Relaxed structures: HfZrS4

In HfZrS4, every Zr atom was replaced by Sn or Pt. Each began in the structure of HfZrS4, and the atoms and the lattice relaxed within its symmetry.

HfSnS4 (P-3m1), relaxed in rev-vdW-DF2 (Quantum ESPRESSO):
{"group": "P-3m1", "cell": {"a": 3.658, "c": 11.766}, "sites": [["Hf", "1a", 0, 0, 0], ["S", "2d", "1/3", "2/3", 0.1223], ["S", "2d", "1/3", "2/3", 0.627], ["Sn", "1b", 0, 0, 0.5]]}

HfPtS4 (P-3m1), relaxed in rev-vdW-DF2 (Quantum ESPRESSO):
{"group": "P-3m1", "cell": {"a": 3.594, "c": 11.028}, "sites": [["Hf", "1a", 0, 0, 0], ["Pt", "1b", 0, 0, 0.5], ["S", "2d", "1/3", "2/3", 0.1332], ["S", "2d", "1/3", "2/3", 0.6104]]}

HfPtS4 (P-3m1), held on the lattice of HfZrS4, relaxed in r2SCAN+D3(BJ) (VASP):
{"group": "P-3m1", "cell": {"a": 3.645, "c": 11.701}, "sites": [["Hf", "1a", 0, 0, 0], ["Pt", "1b", 0, 0, 0.5], ["S", "2d", "1/3", "2/3", 0.1221], ["S", "2d", "1/3", "2/3", 0.6011]]}

HfPtS4 (P-3m1), held on the lattice of HfZrS4, relaxed in rev-vdW-DF2 (Quantum ESPRESSO):
{"group": "P-3m1", "cell": {"a": 3.644, "c": 11.688}, "sites": [["Hf", "1a", 0, 0, 0], ["Pt", "1b", 0, 0, 0.5], ["S", "2d", "1/3", "2/3", 0.1242], ["S", "2d", "1/3", "2/3", 0.6026]]}

HfPtS4 (P-3m1), held on the lattice of HfZrS4, relaxed in LDA (GPAW):
{"group": "P-3m1", "cell": {"a": 3.575, "c": 11.298}, "sites": [["Hf", "1a", 0, 0, 0], ["Pt", "1b", 0, 0, 0.5], ["S", "2d", "1/3", "2/3", 0.1278], ["S", "2d", "1/3", "2/3", 0.6045]]}

HfPtS4 (P-3m1), held on the lattice of HfZrS4, relaxed in r2SCAN+rVV10 (VASP):
{"group": "P-3m1", "cell": {"a": 3.65, "c": 11.722}, "sites": [["Hf", "1a", 0, 0, 0], ["Pt", "1b", 0, 0, 0.5], ["S", "2d", "1/3", "2/3", 0.122], ["S", "2d", "1/3", "2/3", 0.601]]}
